Relaxed structures: PtAg

Biaxial strain was applied to PtAg in the (0001) plane. Positive strain is tensile. Indices refer to the conventional cell of the ordered crystal (R-3m). On the cubic axes of the simpler crystal in which Ag and Pt aren't told apart, (0001) is of the type {111}. The atoms and the rest of the lattice relaxed, so that the only stress is the imposed one.

PtAg (R-3m), relaxed in r2SCAN (VASP):
{"group": "R-3m", "cell": {"a": 2.797, "c": 28.437}, "sites": [["Ag", "6c", 0, 0, 0.3757], ["Pt", "6c", 0, 0, 0.1254]]}

PtAg (R-3m), relaxed in PBEsol (VASP):
{"group": "R-3m", "cell": {"a": 2.776, "c": 28.056}, "sites": [["Ag", "6c", 0, 0, 0.3756], ["Pt", "6c", 0, 0, 0.1254]]}

PtAg (R-3m), relaxed in MS1 (VASP):
{"group": "R-3m", "cell": {"a": 2.769, "c": 28.202}, "sites": [["Ag", "6c", 0, 0, 0.3759], ["Pt", "6c", 0, 0, 0.1258]]}

PtAg (R-3m), -0.5% biaxial strain in the (0001) plane, relaxed in r2SCAN (VASP):
{"group": "R-3m", "cell": {"a": 2.783, "c": 28.576}, "sites": [["Ag", "6c", 0, 0, 0.3757], ["Pt", "6c", 0, 0, 0.1253]]}

PtAg (R-3m), -0.5% biaxial strain in the (0001) plane, relaxed in PBEsol (VASP):
{"group": "R-3m", "cell": {"a": 2.762, "c": 28.185}, "sites": [["Ag", "6c", 0, 0, 0.3756], ["Pt", "6c", 0, 0, 0.1254]]}

PtAg (R-3m), -0.5% biaxial strain in the (0001) plane, relaxed in MS1 (VASP):
{"group": "R-3m", "cell": {"a": 2.756, "c": 28.334}, "sites": [["Ag", "6c", 0, 0, 0.3759], ["Pt", "6c", 0, 0, 0.1257]]}

PtAg (R-3m), +0.5% biaxial strain in the (0001) plane, relaxed in r2SCAN (VASP):
{"group": "R-3m", "cell": {"a": 2.811, "c": 28.303}, "sites": [["Ag", "6c", 0, 0, 0.3758], ["Pt", "6c", 0, 0, 0.1254]]}

PtAg (R-3m), +0.5% biaxial strain in the (0001) plane, relaxed in PBEsol (VASP):
{"group": "R-3m", "cell": {"a": 2.79, "c": 27.93}, "sites": [["Ag", "6c", 0, 0, 0.3756], ["Pt", "6c", 0, 0, 0.1255]]}

PtAg (R-3m), +0.5% biaxial strain in the (0001) plane, relaxed in MS1 (VASP):
{"group": "R-3m", "cell": {"a": 2.783, "c": 28.072}, "sites": [["Ag", "6c", 0, 0, 0.3759], ["Pt", "6c", 0, 0, 0.1259]]}

PtAg (R-3m), +1% biaxial strain in the (0001) plane, relaxed in r2SCAN (VASP):
{"group": "R-3m", "cell": {"a": 2.825, "c": 28.171}, "sites": [["Ag", "6c", 0, 0, 0.3758], ["Pt", "6c", 0, 0, 0.1255]]}

PtAg (R-3m), +1% biaxial strain in the (0001) plane, relaxed in PBEsol (VASP):
{"group": "R-3m", "cell": {"a": 2.804, "c": 27.805}, "sites": [["Ag", "6c", 0, 0, 0.3757], ["Pt", "6c", 0, 0, 0.1255]]}

PtAg (R-3m), +1% biaxial strain in the (0001) plane, relaxed in MS1 (VASP):
{"group": "R-3m", "cell": {"a": 2.797, "c": 27.943}, "sites": [["Ag", "6c", 0, 0, 0.376], ["Pt", "6c", 0, 0, 0.1259]]}

PtAg (R-3m), +1% biaxial strain in the (0001) plane, other dimensions held, relaxed in r2SCAN (VASP):
{"group": "R-3m", "cell": {"a": 2.825, "c": 28.436}, "sites": [["Ag", "6c", 0, 0, 0.3759], ["Pt", "6c", 0, 0, 0.1256]]}

PtAg (R-3m), +1% biaxial strain in the (0001) plane, other dimensions held, relaxed in PBEsol (VASP):
{"group": "R-3m", "cell": {"a": 2.804, "c": 28.056}, "sites": [["Ag", "6c", 0, 0, 0.3758], ["Pt", "6c", 0, 0, 0.1256]]}

PtAg (R-3m), +1% biaxial strain in the (0001) plane, other dimensions held, relaxed in MS1 (VASP):
{"group": "R-3m", "cell": {"a": 2.797, "c": 28.202}, "sites": [["Ag", "6c", 0, 0, 0.3761], ["Pt", "6c", 0, 0, 0.126]]}
